Relaxed structures: PdPt5Ge3

Films of PdPt5Ge3 with (010) faces were cut to different thicknesses. Each has the bulk's composition, and bare surfaces. Indices refer to the conventional cell of the ordered crystal (Amm2). On the hexagonal axes of the simpler crystal in which Pd and Pt aren't told apart, (010) is of the type {10-10}. The in-plane lattice was held at the bulk's, and all atoms relaxed.

The (010) surface of PdPt5Ge3 (Amm2), 5.9 Å film, relaxed in PBEsol (GPAW):
9
Lattice="3.4481 0 0 0 6.7095 0 0 0 17.415" pbc="T T F"
Pt 1.724 4.841 6.619
Ge 0 6.677 6.756
Pt 0 2.456 7.051
Pt 1.724 0.699 8.708
Ge 1.724 3.208 8.708
Pd 0 5.047 8.708
Pt 0 2.456 10.364
Ge 0 6.677 10.659
Pt 1.724 4.841 10.796

The (010) surface of PdPt5Ge3 (Amm2), 11.8 Å film, relaxed in PBEsol (GPAW):
18
Lattice="3.4481 0 0 0 6.7095 0 0 0 23.2942" pbc="T T F"
Ge 0 0.071 6.676
Pt 1.724 4.961 6.706
Pt 0 2.589 7.012
Pt 1.724 0.712 8.48
Ge 1.724 3.289 8.651
Pd 0 5.172 8.872
Pt 0 2.294 10.253
Ge 0 6.613 10.751
Pt 1.724 4.491 11.02
Pt 1.724 1.136 12.274
Ge 0 3.258 12.544
Pt 0 5.649 13.041
Pd 0 1.817 14.423
Ge 1.724 6.644 14.643
Pt 1.724 4.067 14.815
Pt 0 5.943 16.282
Pt 1.724 1.607 16.588
Ge 0 3.426 16.618

The (010) surface of PdPt5Ge3 (Amm2), 17.6 Å film, relaxed in PBEsol (GPAW):
27
Lattice="3.4481 0 0 0 6.7095 0 0 0 29.1734" pbc="T T F"
Ge 0 0.118 6.709
Pt 1.724 5.009 6.697
Pt 0 2.633 7.036
Pt 1.724 0.768 8.541
Ge 1.724 3.322 8.678
Pd 0 5.19 8.837
Pt 0 2.339 10.326
Ge 0 6.654 10.702
Pt 1.724 4.543 10.986
Pt 1.724 1.225 12.344
Ge 0 3.259 12.636
Pt 0 5.697 12.954
Pd 0 1.769 14.587
Pt 1.724 4.034 14.587
Ge 1.724 6.619 14.587
Pt 0 5.697 16.219
Ge 0 3.259 16.537
Pt 1.724 1.225 16.83
Pt 1.724 4.543 18.187
Ge 0 6.654 18.471
Pt 0 2.339 18.847
Pd 0 5.19 20.337
Ge 1.724 3.322 20.495
Pt 1.724 0.768 20.633
Pt 0 2.633 22.138
Ge 0 0.118 22.464
Pt 1.724 5.009 22.477
